Relaxed structures: Ga6AlN7

The amount of C in Ga6AlN7 was varied, by putting it in place of one N atom (site 2 of 4) in cells of 28 and 14 atoms. In each cell the atoms and the lattice relaxed.

Ga6AlN7 (I-4m2), relaxed in r2SCAN+rVV10:
{"group": "I-4m2", "cell": {"a": 3.163, "c": 31.265}, "sites": [["Al", "2b", 0, 0, 0.5], ["Ga", "4e", 0, 0, 0.0698], ["Ga", "4e", 0, 0, 0.214], ["Ga", "4e", 0, 0, 0.3581], ["N", "2c", 0, 0.5, 0.25], ["N", "4f", 0, 0.5, 0.1059], ["N", "4f", 0, 0.5, 0.5334], ["N", "4f", 0, 0.5, 0.6779]]}

Ga6AlN7 (I-4m2), relaxed in HSEsol:
{"group": "I-4m2", "cell": {"a": 3.147, "c": 31.112}, "sites": [["Al", "2b", 0, 0, 0.5], ["Ga", "4e", 0, 0, 0.0699], ["Ga", "4e", 0, 0, 0.214], ["Ga", "4e", 0, 0, 0.358], ["N", "2c", 0, 0.5, 0.25], ["N", "4f", 0, 0.5, 0.106], ["N", "4f", 0, 0.5, 0.5336], ["N", "4f", 0, 0.5, 0.678]]}

Ga6AlN7 (I-4m2), relaxed in HSE06:
{"group": "I-4m2", "cell": {"a": 3.168, "c": 31.327}, "sites": [["Al", "2b", 0, 0, 0.5], ["Ga", "4e", 0, 0, 0.0697], ["Ga", "4e", 0, 0, 0.214], ["Ga", "4e", 0, 0, 0.3581], ["N", "2c", 0, 0.5, 0.25], ["N", "4f", 0, 0.5, 0.1058], ["N", "4f", 0, 0.5, 0.5334], ["N", "4f", 0, 0.5, 0.6779]]}

C substituting for N (site 2 of 4) in Ga6AlN7 (I-4m2), 7.14% C, spin-polarized, relaxed in r2SCAN:
28
Lattice="-3.1646 3.1646 0 -3.1625 -3.1625 0 1.5813 1.5813 15.8522" pbc="T T T"
Al -1.581 -1.581 0.022
Al -1.582 1.582 0.022
N -3.163 -1.581 1.071
N -3.164 1.583 1.071
Ga -3.164 0.001 2.213
Ga -3.164 3.164 2.213
N -4.745 0.002 3.346
N -1.582 0.001 3.346
Ga -1.582 -1.581 4.477
Ga -1.581 1.582 4.477
N -3.163 -1.581 5.61
N -3.164 1.583 5.603
Ga -3.164 0.005 6.74
Ga -3.164 3.161 6.74
N -4.745 0.002 7.869
N -1.582 0.001 7.867
Ga -4.74 1.584 9.02
Ga -1.588 1.581 9.02
C -3.164 1.583 10.21
N -0.001 1.582 10.21
Ga -3.163 0.007 11.402
Ga -3.166 3.159 11.402
N -1.582 0.001 12.553
N -1.583 3.164 12.552
Ga -4.742 1.583 13.683
Ga -1.586 1.583 13.683
N -3.164 1.583 14.832
N -0.001 1.582 14.825

C substituting for N (site 2 of 4) in Ga6AlN7 (I-4m2), 7.14% C, spin-polarized, relaxed in PBEsol:
28
Lattice="-3.1622 3.161 0 -3.1637 -3.1624 0 1.5818 1.5812 15.8668" pbc="T T T"
Al -1.582 -1.581 0.022
Al -1.581 1.58 0.022
N -3.163 -1.582 1.076
N -3.163 1.58 1.075
Ga -3.163 0 2.217
Ga -3.162 3.161 2.217
N -4.744 -0.001 3.351
N -1.581 0 3.351
Ga -1.583 -1.581 4.482
Ga -1.58 1.58 4.482
N -3.163 -1.582 5.617
N -3.163 1.58 5.609
Ga -3.163 0.003 6.748
Ga -3.162 3.157 6.748
N -4.744 -0.001 7.877
N -1.581 0 7.877
Ga -4.737 1.58 9.033
Ga -1.588 1.58 9.033
C -3.163 1.58 10.217
N 0 1.581 10.218
Ga -3.163 0.006 11.407
Ga -3.162 3.154 11.407
N -1.581 0 12.56
N -1.581 3.161 12.56
Ga -4.74 1.58 13.693
Ga -1.585 1.581 13.693
N -3.163 1.58 14.841
N 0 1.581 14.834

C substituting for N (site 2 of 4) in Ga6AlN7 (I-4m2), 7.14% C, spin-polarized, relaxed in r2SCAN+rVV10:
28
Lattice="-3.1576 3.1579 0 -3.1559 -3.1562 0 1.5779 1.5781 15.8246" pbc="T T T"
Al -1.578 -1.577 0.022
Al -1.579 1.578 0.022
N -3.156 -1.578 1.07
N -3.157 1.579 1.07
Ga -3.157 0.001 2.21
Ga -3.157 3.158 2.21
N -4.735 0.001 3.342
N -1.578 0 3.341
Ga -1.579 -1.578 4.47
Ga -1.578 1.579 4.47
N -3.156 -1.578 5.601
N -3.157 1.579 5.594
Ga -3.157 0.005 6.729
Ga -3.157 3.154 6.729
N -4.735 0.001 7.855
N -1.578 0 7.854
Ga -4.73 1.581 9.005
Ga -1.584 1.578 9.005
C -3.157 1.579 10.192
N 0 1.579 10.192
Ga -3.156 0.006 11.381
Ga -3.158 3.153 11.381
N -1.578 0 12.53
N -1.579 3.158 12.529
Ga -4.732 1.579 13.658
Ga -1.583 1.579 13.658
N -3.157 1.579 14.805
N 0 1.579 14.798

C substituting for N (site 2 of 4) in Ga6AlN7 (I-4m2), 14.3% C, spin-polarized, relaxed in r2SCAN:
14
Lattice="0 -3.1467 0 -3.1568 0 0 1.5784 -1.5733 -16.0823" pbc="T T T"
Al 0 -3.147 -16.034
N -1.578 -3.147 -14.984
Ga -1.578 -1.573 -13.834
N 0 -1.573 -12.699
Ga 0 -3.147 -11.562
N -1.578 -3.147 -10.43
Ga -1.578 -1.573 -9.29
N 0 -1.573 -8.16
Ga 0 -3.147 -6.999
C -1.578 -3.147 -5.736
Ga -1.578 -1.573 -4.442
N 0 -1.573 -3.292
Ga 0 -3.147 -2.15
N -1.578 -3.147 -1.005

C substituting for N (site 2 of 4) in Ga6AlN7 (I-4m2), 14.3% C, spin-polarized, relaxed in PBEsol:
14
Lattice="0 -3.1479 0 -3.1557 0 0 1.5778 -1.574 -16.0779" pbc="T T T"
Al 0 -3.148 -16.032
N -1.578 -3.148 -14.976
Ga -1.578 -1.574 -13.829
N 0 -1.574 -12.693
Ga 0 -3.148 -11.555
N -1.578 -3.148 -10.423
Ga -1.578 -1.574 -9.283
N 0 -1.574 -8.153
Ga 0 -3.148 -6.991
C -1.578 -3.148 -5.733
Ga -1.578 -1.574 -4.45
N 0 -1.574 -3.297
Ga 0 -3.148 -2.157
N -1.578 -3.148 -1.011

C substituting for N (site 2 of 4) in Ga6AlN7 (I-4m2), 14.3% C, spin-polarized, relaxed in r2SCAN+rVV10:
14
Lattice="0 -3.1391 0 -3.1505 0 0 1.5753 -1.5695 -16.057" pbc="T T T"
Al 0 -3.139 -16.008
N -1.575 -3.139 -14.959
Ga -1.575 -1.57 -13.811
N 0 -1.57 -12.679
Ga 0 -3.139 -11.542
N -1.575 -3.139 -10.413
Ga -1.575 -1.57 -9.275
N 0 -1.57 -8.147
Ga 0 -3.139 -6.987
C -1.575 -3.139 -5.729
Ga -1.575 -1.57 -4.437
N 0 -1.57 -3.288
Ga 0 -3.139 -2.148
N -1.575 -3.139 -1.005
